Relaxed structures: HfZr2TiO8

Biaxial strain was applied to HfZr2TiO8 in the (001) plane. Positive strain is tensile. Indices refer to the conventional cell of the ordered crystal (P2/m). The atoms and the rest of the lattice relaxed, so that the only stress is the imposed one.

HfZr2TiO8 (P2/m), unstable to distortion according to a learned potential, relaxed in r2SCAN:
{"group": "P2/m", "cell": {"a": 4.784, "b": 3.185, "c": 9.578, "beta": 90.48}, "sites": [["Hf", "1d", 0.5, 0, 0], ["O", "2m", 0.1938, 0, 0.8431], ["O", "2m", 0.2087, 0, 0.3572], ["O", "2n", 0.3042, 0.5, 0.099], ["O", "2n", 0.3156, 0.5, 0.591], ["Ti", "1g", 0.5, 0, 0.5], ["Zr", "2n", 0.0016, 0.5, 0.2582]]}

HfZr2TiO8 (P2/m), unstable to distortion according to a learned potential, relaxed in PBEsol:
{"group": "P2/m", "cell": {"a": 4.772, "b": 3.171, "c": 9.554, "beta": 90.44}, "sites": [["Hf", "1d", 0.5, 0, 0], ["O", "2m", 0.194, 0, 0.8429], ["O", "2m", 0.2083, 0, 0.3572], ["O", "2n", 0.3034, 0.5, 0.0991], ["O", "2n", 0.3158, 0.5, 0.591], ["Ti", "1g", 0.5, 0, 0.5], ["Zr", "2n", 0.0013, 0.5, 0.2584]]}

HfZr2TiO8 (P2/m), -1% biaxial strain in the (001) plane, relaxed in r2SCAN:
{"group": "P2/m", "cell": {"a": 4.736, "b": 3.153, "c": 9.698, "beta": 90.43}, "sites": [["Hf", "1d", 0.5, 0, 0], ["O", "2m", 0.1985, 0, 0.8417], ["O", "2m", 0.2118, 0, 0.3559], ["O", "2n", 0.2996, 0.5, 0.0975], ["O", "2n", 0.3121, 0.5, 0.5893], ["Ti", "1g", 0.5, 0, 0.5], ["Zr", "2n", 0.0014, 0.5, 0.2582]]}

HfZr2TiO8 (P2/m), -1% biaxial strain in the (001) plane, relaxed in PBEsol:
{"group": "P2/m", "cell": {"a": 4.725, "b": 3.139, "c": 9.676, "beta": 90.39}, "sites": [["Hf", "1d", 0.5, 0, 0], ["O", "2m", 0.1992, 0, 0.8413], ["O", "2m", 0.2116, 0, 0.3558], ["O", "2n", 0.2985, 0.5, 0.0975], ["O", "2n", 0.3121, 0.5, 0.5893], ["Ti", "1g", 0.5, 0, 0.5], ["Zr", "2n", 0.001, 0.5, 0.2583]]}

HfZr2TiO8 (P2/m), +1% biaxial strain in the (001) plane, relaxed in r2SCAN:
{"group": "P2/m", "cell": {"a": 4.832, "b": 3.217, "c": 9.459, "beta": 90.54}, "sites": [["Hf", "1d", 0.5, 0, 0], ["O", "2m", 0.1902, 0, 0.8441], ["O", "2m", 0.2067, 0, 0.358], ["O", "2n", 0.3076, 0.5, 0.1], ["O", "2n", 0.318, 0.5, 0.5922], ["Ti", "1g", 0.5, 0, 0.5], ["Zr", "2n", 0.0018, 0.5, 0.2582]]}

HfZr2TiO8 (P2/m), +1% biaxial strain in the (001) plane, relaxed in PBEsol:
{"group": "P2/m", "cell": {"a": 4.82, "b": 3.202, "c": 9.433, "beta": 90.49}, "sites": [["Hf", "1d", 0.5, 0, 0], ["O", "2m", 0.1902, 0, 0.8439], ["O", "2m", 0.2061, 0, 0.3581], ["O", "2n", 0.307, 0.5, 0.1002], ["O", "2n", 0.3184, 0.5, 0.5924], ["Ti", "1g", 0.5, 0, 0.5], ["Zr", "2n", 0.0015, 0.5, 0.2584]]}

HfZr2TiO8 (P2/m), +2% biaxial strain in the (001) plane, relaxed in r2SCAN:
{"group": "P2/m", "cell": {"a": 4.88, "b": 3.249, "c": 9.342, "beta": 90.59}, "sites": [["Hf", "1d", 0.5, 0, 0], ["O", "2m", 0.1875, 0, 0.8447], ["O", "2m", 0.2057, 0, 0.3584], ["O", "2n", 0.31, 0.5, 0.1006], ["O", "2n", 0.3195, 0.5, 0.5931], ["Ti", "1g", 0.5, 0, 0.5], ["Zr", "2n", 0.002, 0.5, 0.2582]]}

HfZr2TiO8 (P2/m), +2% biaxial strain in the (001) plane, relaxed in PBEsol:
{"group": "P2/m", "cell": {"a": 4.868, "b": 3.234, "c": 9.313, "beta": 90.54}, "sites": [["Hf", "1d", 0.5, 0, 0], ["O", "2m", 0.1873, 0, 0.8447], ["O", "2m", 0.2049, 0, 0.3586], ["O", "2n", 0.3097, 0.5, 0.1009], ["O", "2n", 0.3201, 0.5, 0.5934], ["Ti", "1g", 0.5, 0, 0.5], ["Zr", "2n", 0.0017, 0.5, 0.2584]]}

HfZr2TiO8 (P2/m), +2% biaxial strain in the (001) plane, other dimensions held, relaxed in r2SCAN:
{"group": "P2/m", "cell": {"a": 4.88, "b": 3.249, "c": 9.578, "beta": 90.49}, "sites": [["Hf", "1d", 0.5, 0, 0], ["O", "2m", 0.1899, 0, 0.8434], ["O", "2m", 0.2072, 0, 0.3572], ["O", "2n", 0.3081, 0.5, 0.0992], ["O", "2n", 0.317, 0.5, 0.5915], ["Ti", "1g", 0.5, 0, 0.5], ["Zr", "2n", 0.002, 0.5, 0.258]]}

HfZr2TiO8 (P2/m), +2% biaxial strain in the (001) plane, other dimensions held, relaxed in PBEsol:
{"group": "P2/m", "cell": {"a": 4.868, "b": 3.234, "c": 9.554, "beta": 90.45}, "sites": [["Hf", "1d", 0.5, 0, 0], ["O", "2m", 0.1899, 0, 0.8433], ["O", "2m", 0.2066, 0, 0.3572], ["O", "2n", 0.3076, 0.5, 0.0994], ["O", "2n", 0.3174, 0.5, 0.5916], ["Ti", "1g", 0.5, 0, 0.5], ["Zr", "2n", 0.0017, 0.5, 0.2582]]}
